TaNb2Si6 (C222)

TaNb2Si6 was built from TaGe2 (P6222) by replacing Ge by Si, then replacing 66.7% of the Ta by Nb in an ordered pattern.

How was it computed?
We optimised the atoms and lattice with plane-wave PBE in GPAW, keeping the symmetry. For comparison we relaxed it with the machine-learned potential PET-OMat-S.

Computing times, on virtual CPUs of a shared server
Method | k-points | One run
PBE (GPAW) | 7×7×5 | 1.8 min on 2 CPUs
revTPSS (VASP) | 7×7×5 | not given
PET-OMat-S | n/a | under 1 s on 1 CPU
One run is the wall time to compute the 9-atom cell from scratch, at fixed geometry with those k-points, plus any analysis of its bands, orbitals and charges, which differs between methods.

The density of states is a broadened average over interpolated bands, and can be 20% or more from the value at the Fermi level itself.

Where are the atoms?
The crystal is orthorhombic (C222). Its primitive cell in POSCAR format:
TaNb2Si6
1.0
4.811 -0.0011 0
-2.4064 4.168 0
0 0 6.6087
Si Nb Ta
6 2 1
Direct
0.1603 0.3186 0.5006
0.8397 0.1583 0.8327
0.3181 0.159 0.1667
0.6819 0.841 0.1667
0.1603 0.8417 0.8327
0.8397 0.6814 0.5006
0.5 0 0.4988
0.5 0.5 0.8345
0 0.5 0.1667

What does the calculation predict?
Property | Method and value
Formation energy (eV/atom) | PBE gives −0.534, PET-OMat-S gives −0.517
Volume per atom (Å³) | PBE gives 14.72, PET-OMat-S gives 14.76
Bulk modulus (GPa) | PET-OMat-S gives 175
Density of states within 0.4 eV of E_F (states/eV per atom) | PBE gives 0.31

It has no band gap in PBE, and the states at the Fermi level are mainly Nb d and Ta d.

What is known of its stability?
At 0 K, PET-OMat-S finds no imaginary vibration in a supercell of 72 atoms.